ScAl5N6 (C2/m)

This crystal was derived from ScN (Fm-3m) by replacing 83.3% of the Sc by Al in an ordered pattern.

How was it computed?
The geometry is from PBEsol (VASP, 520 eV cutoff) under symmetry constraints. Single-point runs followed with G0W0@PBE (VASP). Values from the machine-learned potential PET-OMat-S+D3(BJ) follow a separate relaxation.

Computing times, on virtual CPUs of a shared Intel Xeon server
Method | k-points | One run
PBEsol (VASP) | 6×6×5 | 1.7 min on 1 CPU
mBJ (VASP) | 6×6×5 | 2.1 min on 2 CPUs
HSE06 (VASP) | 3×3×3 | 4.2 min on 2 CPUs
G0W0@PBE (VASP) | 3×3×2 | 9.8 min on 12 CPUs
PET-OMat-S+D3(BJ) | n/a | under 1 s on 1 CPU
One run is the wall time to compute the 12-atom cell from scratch, at fixed geometry with those k-points, plus any analysis of its bands, orbitals and charges, which differs between methods.

The G0W0@PBE k-mesh misses a band edge, which was reached by a step of 0.48 eV along the PBEsol bands.

Where are the atoms?
The crystal is monoclinic (C2/m). Its primitive cell in POSCAR format:
ScAl5N6
1.0
-4.3867 0.8387 -2.3857
4.3867 0.8387 -2.3857
0 -5.0545 0.0001
N Al Sc
6 5 1
Direct
0.7477 0.734 0.2445
0.266 0.2523 0.7555
0.4006 0.081 0.2445
0.919 0.5994 0.7555
0.0932 0.4265 0.239
0.5735 0.9068 0.761
0.0016 0.9984 0
0.5005 0.4995 0.5
0.6651 0.3349 0
0.1661 0.8339 0.5
0.3333 0.6667 0
0.8333 0.1667 0.5

What is known of its stability?
At 0 K, PBEsol finds no imaginary vibration at the zone centre.

What does the calculation predict?
Property | Method and value
Band gap (eV) | PBEsol gives 2.51, G0W0@PBE gives 4.29
Formation energy (eV/atom) | PBEsol gives −1.467, PET-OMat-S+D3(BJ) gives −1.502
Volume per atom (Å³) | PBEsol gives 8.82, PET-OMat-S+D3(BJ) gives 8.74
Mean static permittivity | PBEsol gives 23.6
Bulk modulus (GPa) | PBEsol gives 249, PET-OMat-S+D3(BJ) gives 266
Harmonic-mean hole mass (m_e) | PBEsol gives 0.55

In PBEsol the gap is indirect; the valence edge is mainly N p; the conduction edge is mainly Sc d.